Relaxed structures: MoSi2

Films of MoSi2 with (110) faces were cut to different thicknesses. Each has the bulk's composition, and bare surfaces. The in-plane lattice was held at the bulk's, and all atoms relaxed.

The (110) surface of MoSi2 (I4/mmm), 4.6 Å film, relaxed in PBE (GPAW):
6
Lattice="4.5506 0 0 -2.2729 3.9423 0 0 0 15.2765" pbc="T T F"
Si 3.443 0.64 6.526
Si -1.165 3.302 6.526
Mo 1.139 1.971 6.575
Mo 0 0 8.701
Si 2.246 1.331 8.75
Si 0.031 2.611 8.75

The (110) surface of MoSi2 (I4/mmm), 6.8 Å film, relaxed in PBE (GPAW):
9
Lattice="4.5506 0 0 -2.2729 3.9423 0 0 0 17.5529" pbc="T T F"
Si 3.429 0.648 6.511
Si -1.152 3.294 6.511
Mo 1.139 1.971 6.596
Mo 0 0 8.776
Si 2.258 1.324 8.776
Si 0.019 2.618 8.776
Si 3.429 0.648 11.042
Mo 1.139 1.971 10.957
Si -1.152 3.294 11.042

The (110) surface of MoSi2 (I4/mmm), 9.1 Å film, relaxed in PBE (GPAW):
12
Lattice="4.5506 0 0 -2.2729 3.9423 0 0 0 19.8294" pbc="T T F"
Si 3.445 0.639 6.505
Si -1.167 3.303 6.505
Mo 1.139 1.971 6.595
Mo 0 0 8.793
Si 2.266 1.32 8.758
Si 0.012 2.622 8.758
Mo 1.139 1.971 11.036
Si 3.424 0.651 11.071
Si -1.146 3.291 11.071
Mo 0 0 13.235
Si 2.245 1.332 13.325
Si 0.033 2.61 13.325

The (110) surface of MoSi2 (I4/mmm), 11.4 Å film, relaxed in PBE (GPAW):
15
Lattice="4.5506 0 0 -2.2729 3.9423 0 0 0 22.1059" pbc="T T F"
Si 3.445 0.639 6.505
Si -1.167 3.303 6.505
Mo 1.139 1.971 6.595
Mo 0 0 8.799
Si 2.262 1.322 8.759
Si 0.016 2.62 8.759
Si 3.416 0.656 11.053
Mo 1.139 1.971 11.053
Si -1.138 3.286 11.053
Mo 0 0 13.307
Si 2.262 1.322 13.347
Si 0.016 2.62 13.347
Mo 1.139 1.971 15.511
Si 3.445 0.639 15.601
Si -1.167 3.303 15.601
